Relaxed structures: Cd6Se5Te

In Cd6Se5Te, one Se atom in 10 (site 3 of 5) was replaced by P or As. All runs used one cell of 24 atoms, in which the atoms and the lattice relaxed.

Cd6Se5Te (Pm), relaxed in r2SCAN (VASP):
{"group": "Pm", "cell": {"a": 7.599, "b": 4.393, "c": 10.748, "beta": 90.09}, "sites": [["Cd", "1a", 0.1646, 0, 0.3292], ["Cd", "1a", 0.5007, 0, 0.0143], ["Cd", "1a", 0.8457, 0, 0.6633], ["Cd", "1b", 0.3204, 0.5, 0.6558], ["Cd", "1b", 0.6689, 0.5, 0.3381], ["Cd", "1b", 0.9995, 0.5, 0.9994], ["Se", "1a", 0.163, 0, 0.0821], ["Se", "1a", 0.8362, 0, 0.4161], ["Se", "1b", 0.3309, 0.5, 0.4088], ["Se", "1b", 0.6704, 0.5, 0.0901], ["Se", "1b", 0.9992, 0.5, 0.7505], ["Te", "1a", 0.5004, 0, 0.7523]]}

Cd6Se5Te (Pm), relaxed in PBEsol (VASP):
{"group": "Pm", "cell": {"a": 7.538, "b": 4.357, "c": 10.659, "beta": 90.07}, "sites": [["Cd", "1a", 0.3206, 0, 0.656], ["Cd", "1a", 0.6687, 0, 0.3379], ["Cd", "1a", 0.9996, 0, 0.9995], ["Cd", "1b", 0.1646, 0.5, 0.3294], ["Cd", "1b", 0.5006, 0.5, 0.014], ["Cd", "1b", 0.8457, 0.5, 0.6632], ["Se", "1a", 0.3309, 0, 0.409], ["Se", "1a", 0.6704, 0, 0.0898], ["Se", "1a", 0.9992, 0, 0.7506], ["Se", "1b", 0.1631, 0.5, 0.0821], ["Se", "1b", 0.836, 0.5, 0.416], ["Te", "1b", 0.5006, 0.5, 0.7523]]}

P substituting for Se (site 3 of 5) in Cd6Se5Te (Pm), 1 in 10, spin-polarized, relaxed in r2SCAN (VASP):
24
Lattice="-7.5104 -4.3662 -0.016 7.5104 -4.3662 0.016 0.0224 4.3662 10.8063" pbc="T T T"
Cd -3.754 -2.172 0.147
Cd 3.756 -2.194 0.162
Se -1.212 -6.533 0.897
Se -1.212 -2.2 0.897
Se -5.034 -4.366 0.966
Se 2.463 -4.366 0.988
Cd -1.22 -6.543 3.543
Cd -1.22 -2.189 3.543
Cd 2.486 -4.366 3.649
Cd 2.487 0 3.646
Se -2.476 -4.366 4.445
Se -2.474 0 4.422
Se -6.264 -2.18 4.511
Se 1.246 -2.186 4.527
Cd -2.392 -4.366 7.099
Cd -2.233 0 7.053
Cd 1.08 -2.083 7.186
Cd 1.08 2.083 7.186
Se 0.045 -4.366 8.113
Te 3.754 -2.221 8.134
Te -3.756 -2.145 8.118
P 0.038 0 8.145
Cd 0.03 0 10.662
Cd 7.517 0 10.813

P substituting for Se (site 3 of 5) in Cd6Se5Te (Pm), 1 in 10, spin-polarized, relaxed in PBEsol (VASP):
24
Lattice="-7.4327 -4.3384 -0.021 7.4327 -4.3384 0.021 0.0295 4.3384 10.716" pbc="T T T"
Cd -3.716 -2.159 0.134
Cd 3.717 -2.179 0.155
Se -1.197 -6.49 0.889
Se -1.197 -2.186 0.889
Se -4.979 -4.338 0.952
Se 2.439 -4.338 0.978
Cd -1.208 -6.502 3.515
Cd -1.208 -2.175 3.515
Cd 2.462 -4.338 3.618
Cd 2.464 0 3.615
Se -2.445 -4.338 4.411
Se -2.443 0 4.388
Se -6.193 -2.166 4.47
Se 1.24 -2.172 4.491
Cd -2.37 -4.338 7.047
Cd -2.207 0 6.998
Cd 1.072 -2.068 7.127
Cd 1.072 2.068 7.127
Se 0.054 -4.338 8.044
Te -3.713 -2.128 8.046
Te 3.719 -2.211 8.067
P 0.046 0 8.081
Cd 0.036 0 10.577
Cd 7.445 0 10.725

As substituting for Se (site 3 of 5) in Cd6Se5Te (Pm), 1 in 10, spin-polarized, relaxed in r2SCAN (VASP):
24
Lattice="-7.5 -4.3923 -0.0297 7.5 -4.3923 0.0297 0.042 4.3923 10.8515" pbc="T T T"
Cd -3.749 -2.194 0.138
Cd 3.751 -2.198 0.168
Se -1.212 -6.585 0.916
Se -1.212 -2.199 0.916
Se -5.022 -4.392 0.963
Se 2.485 -4.392 0.993
Cd -1.219 -6.582 3.564
Cd 2.491 -4.392 3.647
Cd -1.219 -2.203 3.564
Cd 2.494 0 3.663
Se -2.465 0 4.423
Se -2.462 -4.392 4.464
Se -6.24 -2.188 4.496
Se 1.26 -2.204 4.525
Cd -2.387 -4.392 7.123
Cd -2.282 0 7.05
Cd 1.114 -2.155 7.182
Cd 1.114 2.155 7.182
Se 0.046 -4.392 8.156
Te -3.732 -2.165 8.151
Te 3.768 -2.228 8.181
As 0.061 0 8.198
Cd 0.048 0 10.798
Cd 7.529 0 10.875

As substituting for Se (site 3 of 5) in Cd6Se5Te (Pm), 1 in 10, spin-polarized, relaxed in PBEsol (VASP):
24
Lattice="-7.4386 -4.3552 -0.0273 7.4386 -4.3552 0.0273 0.0385 4.3552 10.7652" pbc="T T T"
Cd -3.718 -2.176 0.13
Cd 3.721 -2.179 0.158
Se -1.203 -6.53 0.91
Se -1.203 -2.181 0.91
Se -4.981 -4.355 0.954
Se 2.465 -4.355 0.981
Cd -1.211 -6.527 3.539
Cd -1.211 -2.184 3.539
Cd 2.472 -4.355 3.614
Cd 2.474 0 3.63
Se -2.443 -4.355 4.433
Se -2.446 0 4.392
Se -6.188 -2.17 4.461
Se 1.25 -2.185 4.488
Cd -2.266 0 6.999
Cd -2.374 -4.355 7.073
Cd 1.105 -2.137 7.121
Cd 1.105 2.137 7.121
Se 0.045 -4.355 8.091
Te 3.732 -2.212 8.114
Te -3.706 -2.143 8.087
As 0.061 0 8.138
Cd 0.043 0 10.719
Cd 7.464 0 10.785
